Relaxed structures: In7P2As2Sb3

One point defect at a time was put into In7P2As2Sb3: As vacancy; Sb vacancy (site 2 of 2); As interstitial. The perfect cell has 28 atoms. Its lattice was held, and the atoms relaxed.

A neutral As vacancy in In7P2As2Sb3 (I-4m2), 28-atom cell, relaxed in r2SCAN:
27
Lattice="-4.4186 -4.4186 0 -4.4186 4.4186 0 2.2093 -2.2093 -21.8102" pbc="T T T"
In -2.21 0.216 -20.293
In -2.206 -4.286 -20.165
As -6.63 -2.077 -18.667
As -2.208 -2.023 -18.724
In -4.396 -2.098 -17.17
In -0.024 -2.097 -17.163
Sb -4.416 -4.325 -15.42
Sb -4.425 0.088 -15.423
In -2.209 -4.436 -13.677
In -2.213 -0.009 -13.685
P -2.204 -2.234 -12.256
P -2.22 2.181 -12.249
In -4.419 -2.29 -10.859
In -4.423 2.144 -10.82
P -4.423 -0.116 -9.43
P -0.002 -0.063 -9.412
In -6.621 -0.113 -7.992
In -2.224 -0.115 -7.997
Sb -1.921 -2.346 -6.207
Sb -2.505 2.069 -6.209
In -4.423 -2.946 -5.222
In -4.423 1.546 -3.893
As -0.006 -0.183 -3.225
In -6.556 0.357 -1.952
In -2.296 0.358 -1.949
Sb -6.56 -1.874 -0.174
Sb -2.275 -1.88 -0.178

A neutral As vacancy in In7P2As2Sb3 (I-4m2), 28-atom cell, relaxed in PBEsol:
27
Lattice="-4.3995 -4.3995 0 -4.3995 4.3995 0 2.1998 -2.1998 -21.6792" pbc="T T T"
In -2.201 0.206 -20.193
In -2.196 -4.279 -20.047
As -6.602 -2.082 -18.56
As -2.199 -2.017 -18.622
In -4.375 -2.091 -17.069
In -0.026 -2.089 -17.061
Sb -4.394 -4.305 -15.324
Sb -4.408 0.087 -15.327
In -2.199 -4.417 -13.583
In -2.203 -0.007 -13.596
P -2.191 -2.221 -12.174
P -2.211 2.174 -12.166
In -4.399 -2.274 -10.785
In -4.403 2.139 -10.738
P -4.402 -0.111 -9.359
P 0 -0.053 -9.343
In -6.593 -0.091 -7.928
In -2.21 -0.093 -7.936
Sb -2.531 2.08 -6.153
Sb -1.878 -2.314 -6.145
In -4.405 -2.935 -5.23
In -4.407 1.492 -3.836
As -0.01 -0.213 -3.242
In -6.543 0.354 -1.963
In -2.277 0.357 -1.958
Sb -6.527 -1.862 -0.191
Sb -2.272 -1.87 -0.197

A neutral Sb vacancy (site 2 of 2) in In7P2As2Sb3 (I-4m2), 28-atom cell, relaxed in r2SCAN:
27
Lattice="-4.4186 -4.4186 0 -4.4186 4.4186 0 2.2093 -2.2093 -21.8102" pbc="T T T"
Sb -0.133 0.013 -21.747
Sb -0.153 -4.39 -21.64
In -2.297 0.031 -19.954
In -2.436 -4.383 -19.917
As -2.509 -2.147 -18.395
As -2.395 2.223 -18.404
In -0.26 -2.366 -16.972
In -4.695 -1.793 -16.737
Sb -4.36 -4.382 -15.488
In -1.727 -4.488 -14.261
In -1.779 -0.05 -13.436
P -2.105 -2.367 -12.476
P -6.534 -2.152 -12.465
In -4.323 -2.249 -11.027
In -4.325 2.185 -11.02
P -4.366 -4.446 -9.605
P -4.346 -0.031 -9.619
In -6.572 -0.016 -8.186
In -2.158 -0.025 -8.169
Sb -2.225 -2.23 -6.432
Sb -2.227 2.197 -6.447
In -4.458 -2.206 -4.691
In -4.44 2.213 -4.69
As -4.488 0.007 -3.162
As -0.064 0.006 -3.161
In -2.286 -0.021 -1.633
In -6.706 0.055 -1.618

A neutral Sb vacancy (site 2 of 2) in In7P2As2Sb3 (I-4m2), 28-atom cell, relaxed in PBEsol:
27
Lattice="-4.3995 -4.3995 0 -4.3995 4.3995 0 2.1998 -2.1998 -21.6792" pbc="T T T"
Sb -0.133 0.011 -21.616
Sb -0.152 -4.363 -21.461
In -2.452 -4.36 -19.765
In -2.262 0.033 -19.8
As -2.366 2.221 -18.259
As -2.529 -2.129 -18.245
In -0.261 -2.431 -16.867
In -4.684 -1.637 -16.577
Sb -4.365 -4.334 -15.5
In -1.822 -4.489 -14.157
In -1.731 -0.063 -13.4
P -2.085 -2.373 -12.429
P -6.502 -2.158 -12.408
In -4.296 -2.248 -10.985
In -4.302 2.165 -10.971
P -4.339 -4.434 -9.567
P -4.316 -0.041 -9.579
In -6.534 -0.021 -8.154
In -2.139 -0.034 -8.135
Sb -2.209 -2.227 -6.398
Sb -2.21 2.182 -6.421
In -4.437 -2.197 -4.661
In -4.409 2.201 -4.661
As -4.467 0.006 -3.133
As -0.056 0.005 -3.135
In -2.269 -0.036 -1.612
In -6.673 0.073 -1.586

A neutral As interstitial in In7P2As2Sb3 (I-4m2), 28-atom cell, relaxed in r2SCAN:
29
Lattice="-4.4186 -4.4186 0 -4.4186 4.4186 0 2.2093 -2.2093 -21.8102" pbc="T T T"
Sb -1.353 -3.359 -21.41
In -2.086 -0.387 -20.262
In -2.393 -4.639 -19.234
As -2.579 1.768 -18.442
As -2.686 -2.208 -18.264
In -0.37 -2.328 -16.938
In -4.903 -2.293 -16.818
Sb -0.101 -0.121 -15.265
Sb -4.606 -0.065 -15.209
In -2.31 -0.066 -13.606
In -2.343 -4.447 -13.513
P -2.268 -2.232 -12.206
P -2.263 2.148 -12.24
In -4.465 -2.213 -10.889
In -4.45 2.174 -10.888
P -4.374 -4.43 -9.587
P -4.392 -0.017 -9.538
In -6.604 0 -8.202
In -2.14 0.016 -8.232
Sb -1.942 -2.186 -6.577
Sb -6.417 -2.203 -6.54
In -4.137 -2.056 -4.948
In -4.174 2.205 -4.845
As -4.029 -4.305 -3.565
As -4.067 0.033 -3.338
In -6.359 0.04 -1.964
In -1.708 0.124 -2.03
As -5.842 2.257 -0.644
Sb -6.266 -2.141 -0.151

A neutral As interstitial in In7P2As2Sb3 (I-4m2), 28-atom cell, relaxed in PBEsol:
29
Lattice="-4.3995 -4.3995 0 -4.3995 4.3995 0 2.1998 -2.1998 -21.6792" pbc="T T T"
Sb -1.322 -3.295 -21.282
In -2.085 -0.369 -20.124
In -2.379 -4.642 -19.145
As -2.595 1.737 -18.327
As -2.713 -2.206 -18.19
In -0.418 -2.31 -16.86
In -4.913 -2.267 -16.72
Sb -0.071 -0.116 -15.201
Sb -4.577 -0.048 -15.129
In -2.276 -0.063 -13.547
In -2.32 -4.43 -13.427
P -2.251 2.132 -12.172
P -2.258 -2.216 -12.144
In -4.445 -2.198 -10.828
In -4.433 2.161 -10.827
P -4.353 -4.41 -9.538
P -4.38 -0.017 -9.475
In -2.131 0.018 -8.191
In -6.586 -0.008 -8.145
Sb -6.387 -2.202 -6.487
Sb -1.919 -2.175 -6.542
In -4.105 -2.029 -4.916
In -4.157 2.178 -4.794
As -3.996 -4.284 -3.552
As -4.061 0.025 -3.276
In -1.689 0.131 -2.022
In -6.351 0.019 -1.905
As -5.78 2.249 -0.642
Sb -6.238 -2.161 -0.103
